Crystal record: AgPbBi (C2/m)

This crystal was modelled from AgZnBi (C2/m) by replacing Zn by Pb.

How was it computed?
The geometry is from r2SCAN (our DFT code, 500 eV cutoff) under symmetry constraints. Values from PBEsol (our DFT code) and the machine-learned potential MACE-MPA-0 follow a separate relaxation.

Computing times, on virtual CPUs of a shared AMD EPYC server
Method | k-points | One run
r2SCAN (our DFT code) | 9×9×5 | 1.8 min on 1 CPU
PBEsol (our DFT code) | 9×9×5 | 67 s on 1 CPU
r2SCAN+SOC (our DFT code) | 9×9×5 | 2.6 min on 2 CPUs
HSE06 (our DFT code) | 7×7×4 | 73 s on 6 CPUs
HSE06 (VASP) | 8×8×4 | not given
MACE-MPA-0 | n/a | under 1 s on 1 CPU
One run is the wall time to compute the 6-atom cell from scratch, at fixed geometry with those k-points, plus any analysis of its bands, orbitals and charges, which differs between methods. HSE06 (VASP) takes its exact exchange from every second k-point along each axis.

An atom moved by 1.5 Å as the cell relaxed, so its bonds may not be those that it was built with. The relaxed crystal lies within 0.1 Å of the higher symmetry R-3m. In a test of crystals so near a higher symmetry, about one in twenty had stopped over 1 meV per atom short of its minimum. The density of states is a broadened average over interpolated bands, and can be 20% or more from the value at the Fermi level itself.

Where are the atoms?
The crystal is monoclinic (C2/m). Its primitive cell in fractional coordinates:
a, b, c = 4.949, 4.949, 8.604 Å; α, β, γ = 106.45°, 106.45°, 59.92°
Pb 0.624 0.624 0.3727
Pb 0.376 0.376 0.6273
Ag 0.2477 0.2477 0.2443
Ag 0.7523 0.7523 0.7557
Bi 0.1221 0.1221 0.8652
Bi 0.8779 0.8779 0.1348

What does the calculation predict?
Formation energy (eV/atom): r2SCAN gives 0.074, PBEsol gives 0.050, MACE-MPA-0 gives 0.055
Volume per atom (Å³): r2SCAN gives 28.73, PBEsol gives 27.71, MACE-MPA-0 gives 29.64
Bulk modulus (GPa): PBEsol gives 60, MACE-MPA-0 gives 42
Density of states at E_F (states/eV per atom): r2SCAN gives 0.29, PBEsol gives 0.30
Shear modulus (GPa): PBEsol gives 14, MACE-MPA-0 gives 8
Debye temperature from elasticity (K): PBEsol gives 129, MACE-MPA-0 gives 98

It has no band gap in r2SCAN. It has none in HSE06 either. With 12×12×7 k-points in place of 9×9×5, r2SCAN gives a density of states at E_F of 0.33 states/eV per atom.

What is known of its stability?
At 0 K, r2SCAN finds no imaginary vibration at the zone centre. In r2SCAN it is unstable against its elements.